Relaxed structures: ReSTe

Hydrostatic pressure was applied to ReSTe. The atoms and the lattice relaxed at each pressure.

ReSTe (P-6m2), at 4 GPa, relaxed in PBE+D3(BJ) (VASP):
{"group": "P-6m2", "cell": {"a": 3.25, "c": 12.328}, "sites": [["Re", "1b", 0, 0, 0.5], ["Re", "1c", "1/3", "2/3", 0], ["S", "2g", 0, 0, 0.1199], ["Te", "2h", "1/3", "2/3", 0.3426]]}

ReSTe (P-6m2), at 6 GPa, relaxed in PBE+D3(BJ) (VASP):
{"group": "P-6m2", "cell": {"a": 3.225, "c": 12.214}, "sites": [["Re", "1b", 0, 0, 0.5], ["Re", "1c", "1/3", "2/3", 0], ["S", "2g", 0, 0, 0.122], ["Te", "2h", "1/3", "2/3", 0.3408]]}

ReSTe (P-6m2), at 8 GPa, relaxed in PBE+D3(BJ) (VASP):
{"group": "P-6m2", "cell": {"a": 3.204, "c": 12.125}, "sites": [["Re", "1b", 0, 0, 0.5], ["Re", "1c", "1/3", "2/3", 0], ["S", "2g", 0, 0, 0.1238], ["Te", "2h", "1/3", "2/3", 0.3393]]}
